Relaxed structures: RhCu

In RhCu, a fraction x of the Cu atoms was replaced by Pd. Every composition used one cell of 6 atoms with 3 of these sites, and the atoms and the lattice relaxed.

RhPd (P-6m2), relaxed in PBE (Quantum ESPRESSO):
{"group": "P-6m2", "cell": {"a": 2.748, "c": 4.51}, "sites": [["Pd", "1a", 0, 0, 0], ["Rh", "1f", "2/3", "1/3", 0.5]]}
